Relaxed structures: Sn2VSe6

Biaxial strain was applied to a sheet of Sn2VSe6 in its plane. Positive strain is tensile. Only the atoms relaxed in the strained cells.

A sheet of Sn2VSe6, +0.75% biaxial strain in its plane, spin-polarized, relaxed in PBE (GPAW):
9
Lattice="10.2558 0.0936 0 -0.6979 3.6263 0 0 0 16.2307" pbc="T T F"
Se 4.472 0.861 6.478
Se 0.622 2 6.614
Se 7.578 3.339 6.63
Sn 2.93 2.444 8.026
V 0 0 8.115
Sn 6.628 1.276 8.205
Se 1.98 0.381 9.601
Se 8.936 1.72 9.617
Se 5.085 2.859 9.752

A sheet of Sn2VSe6, +1.5% biaxial strain in its plane, spin-polarized, relaxed in PBE (GPAW):
9
Lattice="10.3322 0.0943 0 -0.7031 3.6533 0 0 0 16.2307" pbc="T T F"
Se 4.506 0.867 6.488
Se 0.623 2.014 6.622
Se 7.64 3.365 6.646
Sn 2.95 2.462 8.018
V 0 0 8.115
Sn 6.679 1.286 8.212
Se 1.989 0.383 9.585
Se 9.006 1.733 9.609
Se 5.123 2.88 9.742

A sheet of Sn2VSe6, +3% biaxial strain in its plane, spin-polarized, relaxed in PBE (GPAW):
9
Lattice="10.4848 0.0957 0 -0.7135 3.7073 0 0 0 16.2307" pbc="T T F"
Se 4.568 0.879 6.51
Se 0.625 2.043 6.64
Se 7.761 3.416 6.673
Sn 2.987 2.497 8.009
V 0 0 8.115
Sn 6.784 1.306 8.222
Se 2.01 0.387 9.557
Se 9.146 1.76 9.59
Se 5.204 2.924 9.721
